Crystal record: K4SiGeAs4 (I222)

K4SiGeAs4 was modelled from K2SiAs2 (Ibam) by replacing 50% of the Si by Ge in an ordered pattern.

HSE06: hybrid DFT (our DFT code), gave the structure
r2SCAN: meta-GGA DFT (our DFT code), relaxed for itself
MACE-MPA-0+D3(BJ): machine-learned potential, relaxed for itself
r2SCAN+D3(BJ): meta-GGA DFT (GPAW), at the HSE06 geometry

Computing times, on virtual CPUs of a shared AMD EPYC server
Method | k-points | One run
HSE06 (our DFT code) | 5×5×5 | 1.7 min on 6 CPUs
r2SCAN (our DFT code) | 5×5×5 | 2.3 min on 1 CPU
r2SCAN+D3(BJ) (GPAW) | 5×5×5 | not given
HLE17 (VASP) | 5×5×5 | not given
r2SCAN50 (our DFT code) | 3×3×3 | 2.5 min on 2 CPUs
MACE-MPA-0+D3(BJ) | n/a | under 1 s on 1 CPU
One run is the wall time to compute the 10-atom cell from scratch, at fixed geometry with those k-points, plus any analysis of its bands, orbitals and charges, which differs between methods. Semilocal runs correct the energies, forces and stresses of r2SCAN50 (our DFT code) for a coarse k-mesh, and a single run's time leaves them out.

Orthorhombic, I222 (No. 23), with a = 6.490 Å, b = 7.045 Å, c = 13.363 Å
Ge 2b (1/2, 0, 0)
Si 2a (0, 0, 0)
K 8k (0.249, 0.165, 0.3570)
As 8k (0.242, 0.168, 0.1010)

Band gap (eV): HSE06 gives 1.55, r2SCAN gives 1.12, r2SCAN+D3(BJ) gives 1.12
Formation energy (eV/atom): HSE06 gives −0.495, r2SCAN gives −0.557, MACE-MPA-0+D3(BJ) gives −0.432
Volume per atom (Å³): HSE06 gives 30.55, r2SCAN gives 30.25, MACE-MPA-0+D3(BJ) gives 29.31
Bulk modulus (GPa): MACE-MPA-0+D3(BJ) gives 31
Harmonic-mean electron mass (m_e): r2SCAN gives 1.146, r2SCAN+D3(BJ) gives 1.136
Harmonic-mean hole mass (m_e): r2SCAN gives 1.00, r2SCAN+D3(BJ) gives 1.01
Shear modulus (GPa): MACE-MPA-0+D3(BJ) gives 8
Debye temperature from elasticity (K): MACE-MPA-0+D3(BJ) gives 169

In HSE06 the gap is indirect. r2SCAN50 typically makes a semiconductor's gap 2.2 eV too wide. The hybrid r2SCAN50 in our DFT code disagrees on the band gap, giving 3.76 eV. HLE17 in the program VASP disagrees on the harmonic-mean electron mass, giving 1.864 m_e.

At 0 K, HSE06 finds no imaginary vibration at the zone centre.